Relaxed structures: La2Pt4Ga3Si

One point defect at a time was put into La2Pt4Ga3Si: Ga vacancy (5-fold site); Pt vacancy (site 3 of 3). The perfect cell has 30 atoms. Its lattice was held, and the atoms relaxed.

La2Pt4Ga3Si (C222), relaxed in r2SCAN:
{"group": "C222", "cell": {"a": 5.958, "b": 6.359, "c": 10.149}, "sites": [["Ga", "2c", 0, 0.5, 0.5], ["Ga", "4k", 0.25, 0.25, 0.1298], ["La", "4k", 0.25, 0.25, 0.7436], ["Pt", "2a", 0, 0, 0], ["Pt", "2b", 0, 0.5, 0], ["Pt", "4k", 0.25, 0.25, 0.3795], ["Si", "2d", 0, 0, 0.5]]}

La2Pt4Ga3Si (C222), relaxed in PBEsol:
{"group": "C222", "cell": {"a": 5.914, "b": 6.299, "c": 10.099}, "sites": [["Ga", "2c", 0, 0.5, 0.5], ["Ga", "4k", 0.25, 0.25, 0.1314], ["La", "4k", 0.25, 0.25, 0.7439], ["Pt", "2a", 0, 0, 0], ["Pt", "2b", 0, 0.5, 0], ["Pt", "4k", 0.25, 0.25, 0.3791], ["Si", "2d", 0, 0, 0.5]]}

A neutral Ga vacancy (5-fold site) in La2Pt4Ga3Si (C222), 30-atom cell, relaxed in r2SCAN:
29
Lattice="-4.4962 -4.4962 0 -4.0709 8.5671 0 0 0 -10.1488" pbc="T T T"
Pt -4.354 -0.142 -10.125
Pt -2.106 2.106 -10.129
Ga -6.39 4.142 -8.938
Ga -6.519 -0.213 -8.826
Ga -2.19 -0.07 -8.826
La -4.444 -2.319 -7.617
La -4.265 2.036 -7.617
La -4.142 6.39 -7.574
Pt -6.39 4.142 -6.395
Pt -2.173 -0.074 -6.277
Pt -2.039 4.287 -6.277
Si -4.462 -4.415 -5.082
Ga -2.352 -2.285 -5.088
Ga -6.357 2.002 -5.088
Si -4.246 4.132 -5.082
Si -4.354 -0.142 -5.021
Ga -2.106 2.106 -5.028
Pt -4.142 6.39 -4.079
Pt -4.454 -2.302 -3.749
Pt -4.255 2.018 -3.749
La -2.07 -0.183 -2.547
La -6.39 4.142 -2.541
La -2.142 4.396 -2.547
Ga -4.386 -2.351 -1.212
Ga -4.323 2.067 -1.212
Pt -6.62 1.946 -0.039
Pt -4.182 4.35 -0.025
Pt -6.159 6.337 -0.039
Pt -4.101 8.43 -0.025

A neutral Ga vacancy (5-fold site) in La2Pt4Ga3Si (C222), 30-atom cell, relaxed in PBEsol:
29
Lattice="-4.4542 -4.4542 0 -4.0456 8.4998 0 0 0 -10.0992" pbc="T T T"
Pt -4.318 -0.136 -10.082
Pt -2.091 2.091 -10.079
Ga -6.341 4.114 -8.894
Ga -6.461 -0.206 -8.764
Ga -2.175 -0.066 -8.764
La -4.396 -2.304 -7.585
La -4.24 2.031 -7.585
La -4.114 6.341 -7.535
Pt -6.341 4.114 -6.369
Pt -2.153 -0.076 -6.249
Pt -2.029 4.258 -6.249
Si -4.423 -4.389 -5.052
Ga -2.312 -2.266 -5.056
Ga -6.324 1.993 -5.056
Si -4.213 4.117 -5.052
Si -4.318 -0.136 -5.005
Ga -2.091 2.091 -5.014
Pt -4.114 6.341 -3.993
Pt -4.412 -2.28 -3.732
Pt -4.224 2.007 -3.732
La -2.066 -0.167 -2.532
La -6.341 4.114 -2.521
La -2.116 4.348 -2.532
Ga -4.341 -2.332 -1.216
Ga -4.295 2.06 -1.216
Pt -6.587 1.928 -0.057
Pt -6.095 6.299 -0.057
Pt -4.143 4.333 -0.043
Pt -4.084 8.349 -0.043

A neutral Pt vacancy (site 3 of 3) in La2Pt4Ga3Si (C222), 30-atom cell, relaxed in r2SCAN:
29
Lattice="-4.4962 -4.4962 0 -4.0709 8.5671 0 0 0 -10.1488" pbc="T T T"
Pt -2.294 -2.214 -10.14
Pt -6.414 1.931 -10.14
Ga -6.39 4.142 -8.888
Ga -2.187 -0.033 -8.784
Ga -2.025 4.246 -8.784
La -4.142 6.39 -7.679
La -4.392 -2.295 -7.522
La -4.317 2.011 -7.522
Pt -6.39 4.142 -6.346
Pt -2.141 -0.156 -6.229
Pt -6.568 -0.127 -6.229
Si -4.354 -0.142 -5.084
Ga -2.106 2.106 -5.094
Si -8.535 4.066 -5.119
Si -4.245 4.218 -5.119
Ga -6.805 2.034 -4.904
Ga -5.975 6.25 -4.904
Pt -4.33 -2.35 -3.934
Pt -4.379 2.066 -3.934
La -2.153 -0.064 -2.645
La -2.059 4.276 -2.645
La -6.39 4.142 -2.53
Ga -4.446 -2.278 -1.382
Ga -4.263 1.995 -1.382
Ga -4.142 6.39 -1.219
Pt -4.354 -0.142 -0.005
Pt -0.027 0.049 -0.026
Pt -2.106 2.106 -0.022
Pt -4.185 4.164 -0.026

A neutral Pt vacancy (site 3 of 3) in La2Pt4Ga3Si (C222), 30-atom cell, relaxed in PBEsol:
29
Lattice="-4.4542 -4.4542 0 -4.0456 8.4998 0 0 0 -10.0992" pbc="T T T"
Ga -6.341 4.114 -8.826
Ga -2.168 -0.028 -8.726
Ga -2.014 4.21 -8.726
La -4.114 6.341 -7.642
La -4.339 -2.28 -7.489
La -4.297 2.008 -7.489
Pt -6.341 4.114 -6.284
Pt -2.136 -0.151 -6.206
Pt -6.501 -0.121 -6.206
Si -4.318 -0.136 -5.058
Ga -2.091 2.091 -5.066
Si -8.483 4.024 -5.08
Si -4.199 4.204 -5.08
Ga -6.809 2.002 -4.837
Ga -5.872 6.225 -4.837
Pt -4.274 -2.329 -3.921
Pt -4.362 2.056 -3.921
La -2.153 -0.037 -2.62
La -2.029 4.219 -2.62
La -6.341 4.114 -2.514
Ga -4.389 -2.268 -1.383
Ga -4.247 1.996 -1.383
Ga -4.114 6.341 -1.337
Pt -2.243 -2.19 -0.004
Pt -4.318 -0.136 -0.005
Pt -0.029 0.02 -0.037
Pt -6.393 1.918 -0.004
Pt -2.091 2.091 -0.028
Pt -4.153 4.161 -0.037
